Relaxed structures: SnO2

In SnO2, every Sn atom was replaced by Ti, Hf or W. Each began in the structure of SnO2, and the atoms and the lattice relaxed within its symmetry.

SnO2 (P42/mnm), relaxed in PBE:
{"group": "P4_2/mnm", "cell": {"a": 4.828, "c": 3.238}, "sites": [["O", "4f", 0.1934, 0.8066, 0.5], ["Sn", "2a", 0, 0, 0]]}

WO2 (P42/mnm), relaxed in PBE:
{"group": "P4_2/mnm", "cell": {"a": 4.995, "c": 2.705}, "sites": [["O", "4f", 0.2197, 0.7803, 0.5], ["W", "2a", 0, 0, 0]]}

WO2 (P42/mnm), held on the lattice of SnO2, relaxed in PBE:
{"group": "P4_2/mnm", "cell": {"a": 4.828, "c": 3.238}, "sites": [["O", "4f", 0.2028, 0.7972, 0.5], ["W", "2a", 0, 0, 0]]}
